Sr6GaBiO2 (P4/mmm)

This crystal was derived from Ba6GaBiO2 (P4/mmm; itself made from Ca3PbO by substitution) by replacing Ba by Sr.

Our DFT code relaxed the cell in r2SCAN, with our DFT code's soft PAW datasets, plane waves to 500 eV, Gaussian smearing of 0.1 eV. A copy was also relaxed with PBE (our DFT code) and the machine-learned potential SevenNet-l3i5.

Computing times, on virtual CPUs of a shared Intel Xeon (Granite Rapids) server
Method | k-points | One run
r2SCAN (our DFT code) | 6×6×3 | 48 s on 1 CPU
r2SCAN (VASP) | 6×6×3 | not given
PBE (our DFT code) | 6×6×3 | 24 s on 1 CPU
r2SCAN+rVV10 (our DFT code) | 6×6×3 | 82 s on 1 CPU
HSE06+D3(BJ)-ATM (our DFT code) | 3×3×2 | 5 min on 1 CPU
SevenNet-l3i5 | n/a | under 1 s on 1 CPU
One run is the wall time to compute the 10-atom cell from scratch, at fixed geometry with those k-points, plus any analysis of its bands, orbitals and charges, which differs between methods.

Property | Method and value
Formation energy (eV/atom) | r2SCAN gives −1.593, PBE gives −1.409, SevenNet-l3i5 gives −1.442
Volume per atom (Å³) | r2SCAN gives 27.02, PBE gives 27.61, SevenNet-l3i5 gives 27.98
Bulk modulus (GPa) | SevenNet-l3i5 gives 29

It has no band gap in r2SCAN.

At 0 K, SevenNet-l3i5 finds it unstable, with imaginary vibration in a supercell of 40 atoms (down to 28i cm⁻¹).

Tetragonal, P4/mmm (No. 123), with a = 5.128 Å, c = 10.275 Å
O 2h (1/2, 1/2, 0.2537)
Ga 1a (0, 0, 0)
Sr 4i (0, 1/2, 0.2346), 1c (1/2, 1/2, 0), 1d (1/2, 1/2, 1/2)
Bi 1b (0, 0, 1/2)